Computed properties of KV2Br2Cl4 (C2)

KV2Br2Cl4 was built from KV2Cl6 (P-31m) by replacing 33.3% of the Cl by Br in an ordered pattern.

How was it computed?
r2SCAN: meta-GGA DFT (VASP), gave the structure
PBEsol: plane-wave DFT (GPAW), relaxed for itself
SevenNet-0: machine-learned potential, relaxed for itself

Computing times, on virtual CPUs of a shared AMD EPYC server
Method | k-points | One run
r2SCAN (VASP) | 6×6×5 | not given
PBEsol (GPAW) | 6×6×5 | 5.1 min on 8 CPUs
HSE06 (VASP) | 3×3×3 | not given
SevenNet-0 | n/a | under 1 s on 1 CPU
One run is the wall time to compute the 9-atom cell from scratch, at fixed geometry with those k-points, plus any analysis of its bands, orbitals and charges, which differs between methods.

r2SCAN often misses the gap of magnetic compounds like this one. The formation energy's elemental references include the Br2 molecule. The spins were started parallel, and another order may lie lower.

What does the calculation predict?
Property | r2SCAN | PBEsol | SevenNet-0
Formation energy (eV/atom) | −1.722 | −1.390 | −1.416
Spin moment per atom (μB) | 0.56 | 0.56 | n/a
Volume per atom (Å³) | 27.94 | 26.95 | 29.12
Bulk modulus (GPa) | n/a | n/a | 15

It has no band gap in r2SCAN, and the states at the Fermi level are mainly V d. PBEsol+DMFT in the program w2dynamics has no result, as its self-consistent loop didn't settle.

What is known of its stability?
At 0 K, SevenNet-0 finds no imaginary vibration in a supercell of 72 atoms. Its r2SCAN energy of mixing from KV2Cl6 and KV2Br6 in the P-31m structure is −7 meV/atom.

Where are the atoms?
data_KV2Br2Cl4
_symmetry_space_group_name_H-M 'C2'
_symmetry_Int_Tables_number 5
_cell_length_a 6.538
_cell_length_b 11.002
_cell_length_c 7.004
_cell_angle_alpha 90
_cell_angle_beta 93.54
_cell_angle_gamma 90
loop_
_atom_site_label
_atom_site_fract_x
_atom_site_fract_y
_atom_site_fract_z
Br1 0.3012 0.3136 0.2733
Cl1 0.2044 0.1832 0.6874
Cl2 0.1429 0.4942 0.6941
K1 0 0.0317 0
V1 0 0.3267 0.5
V2 0 0.6595 0.5